Trigonal Ta4Ru from first principles

Ta4Ru was derived from V4Ru (R-3m) by replacing V by Ta.

Method
Our DFT code relaxed the cell in r2SCAN, with our DFT code's soft PAW datasets, plane waves to 500 eV, Gaussian smearing of 0.1 eV. That geometry also served for RPA@r2SCAN (VASP). A copy was also relaxed with the hybrid HSE06 (our DFT code) and PBEsol (our DFT code).

Computing times, on virtual CPUs of a shared AMD EPYC server
Method | k-points | One run
r2SCAN (our DFT code) | 12×12×12 | 78 s on 1 CPU
r2SCAN (VASP) | 12×12×12 | not given
PBEsol (our DFT code) | 12×12×12 | 55 s on 1 CPU
TPSS (VASP) | 12×12×12 | not given
HSE06 (our DFT code) | 10×10×10 | 61 s on 8 CPUs
RPA@r2SCAN (VASP) | n/a | not given
PBEsol+DMFT (w2dynamics) | 12×12×12 | not given
One run is the wall time to compute the 5-atom cell from scratch, at fixed geometry with those k-points, plus any analysis of its bands, orbitals and charges, which differs between methods. The RPA's time for a cell covers about twenty starts of its program, on the primitive cell and several k-meshes, which count as one run. DMFT's k-points and times are for primitive cells, which can have fewer atoms, and one run covers its bands and all the iterations of its loop.

The RPA's numerical error is about 5 meV per atom in a crystal with a clear gap and 15 in one without, or at times three times that, so it doesn't resolve smaller differences. HSE06 tends to make a metal's bands too wide and its moments too large, so a GGA is often nearer to measurement. The density of states is a broadened average over interpolated bands, and can be 20% or more from the value at the Fermi level itself.

Structure
data_Ta4Ru
_symmetry_space_group_name_H-M 'R-3m'
_symmetry_Int_Tables_number 166
_cell_length_a 4.57
_cell_length_b 4.57
_cell_length_c 14.047
_cell_angle_alpha 90
_cell_angle_beta 90
_cell_angle_gamma 120
loop_
_atom_site_label
_atom_site_fract_x
_atom_site_fract_y
_atom_site_fract_z
Ta1 0 0 0.1955
Ta2 0 0 0.3976
Ru1 0 0 0

Properties
Formation energy (eV/atom): r2SCAN gives −0.225, HSE06 gives −0.285, PBEsol gives −0.198, RPA@r2SCAN gives −0.206
Volume per atom (Å³): r2SCAN gives 16.94, HSE06 gives 16.90, PBEsol gives 16.63
Bulk modulus (GPa): PBEsol gives 237
Density of states at E_F (states/eV per atom): r2SCAN gives 0.57, HSE06 gives 0.45, PBEsol gives 0.56
Shear modulus (GPa): PBEsol gives 90
Debye temperature from elasticity (K): PBEsol gives 306
Highest phonon at Γ (cm⁻¹): r2SCAN gives 202, HSE06 gives 206, PBEsol gives 202

It has no band gap in r2SCAN, and the states at the Fermi level are mainly Ta d. It has none in HSE06 either. The machine-learned potential SevenNet-l3i5 disagrees on the shear modulus, giving 27 GPa. Dynamical mean-field theory (PBEsol+DMFT in w2dynamics; U = 4.7 eV and J = 0.62 eV on Ru d) describes the paramagnet at 600 K. Such results depend on U and J. The paramagnet is a Fermi liquid. It has a mass enhancement of 1.0 and no large unscreened d moment.

Stability
At 0 K, r2SCAN finds no imaginary vibration at the zone centre.